Relaxed structures: InGaAlN3

Films of InGaAlN3 with (001) faces were cut to different thicknesses. Each has the bulk's composition, and bare surfaces. Indices refer to the conventional cell of the ordered crystal (P21). The in-plane lattice was held at the bulk's, and all atoms relaxed.

The (001) surface of InGaAlN3 (P21), 4.9 Å film, relaxed in PBEsol (Quantum ESPRESSO):
12
Lattice="5.6587 0 0 0 5.2725 0 0 0 16.6291" pbc="T T F"
N 3.7 1.863 6.544
N 1.9 4.442 6.539
Ga 3.491 0.064 6.812
Al 2.119 2.687 6.834
N 1.104 2.049 8.281
In 4.71 2.54 8.315
N 4.537 4.685 8.348
In 0.931 5.176 8.314
Al 3.522 0.051 9.795
Ga 2.15 2.7 9.817
N 3.741 1.805 10.091
N 1.941 4.5 10.085

The (001) surface of InGaAlN3 (P21), 9.8 Å film, relaxed in PBEsol (Quantum ESPRESSO):
24
Lattice="5.6587 0 0 0 5.2725 0 0 0 21.5434" pbc="T T F"
N 1.92 4.458 6.538
N 3.684 1.877 6.555
Ga 3.508 0.078 6.849
Al 2.112 2.706 6.859
N 1.092 2.073 8.279
In 4.683 2.564 8.289
In 0.95 5.197 8.267
N 4.542 4.712 8.351
Ga 1.912 2.578 10.01
Al 3.741 5.215 10.011
N 3.716 1.841 10.115
N 1.976 4.535 10.077
N 4.745 4.477 11.428
N 0.826 1.899 11.466
Al 4.72 2.579 11.532
Ga 0.89 5.215 11.534
N 3.92 2.076 13.193
In 1.853 2.561 13.276
N 1.711 4.71 13.265
In 3.779 5.2 13.254
Al 0.69 0.07 14.684
Ga 4.953 2.714 14.694
N 0.883 1.822 15.006
N 4.777 4.513 14.988

The (001) surface of InGaAlN3 (P21), 14.7 Å film, relaxed in PBEsol (Quantum ESPRESSO):
36
Lattice="5.6587 0 0 0 5.2725 0 0 0 26.4577" pbc="T T F"
N 1.92 4.464 6.537
N 3.684 1.883 6.555
Ga 3.508 0.083 6.847
Al 2.112 2.712 6.859
N 1.091 2.08 8.279
In 4.682 2.569 8.29
N 4.543 4.718 8.347
In 0.951 5.202 8.268
Ga 1.912 2.586 10.006
Al 3.742 5.222 10.004
N 3.715 1.848 10.116
N 1.978 4.542 10.076
N 4.754 4.482 11.42
N 0.818 1.903 11.461
Al 4.712 2.583 11.543
Ga 0.902 5.218 11.547
N 3.921 2.094 13.194
In 1.817 2.565 13.244
In 3.806 5.201 13.214
N 1.702 4.73 13.264
Ga 4.721 2.581 14.91
Al 0.911 5.22 14.914
N 0.869 1.846 15.038
N 4.805 4.539 14.997
N 1.908 4.484 16.342
N 3.645 1.906 16.382
Al 1.881 2.586 16.453
Ga 3.711 5.223 16.451
N 1.08 2.082 18.11
In 4.672 2.566 18.19
N 4.532 4.716 18.179
In 0.941 5.205 18.168
Al 3.511 0.076 19.599
Ga 2.115 2.719 19.611
N 3.703 1.828 19.921
N 1.939 4.519 19.902
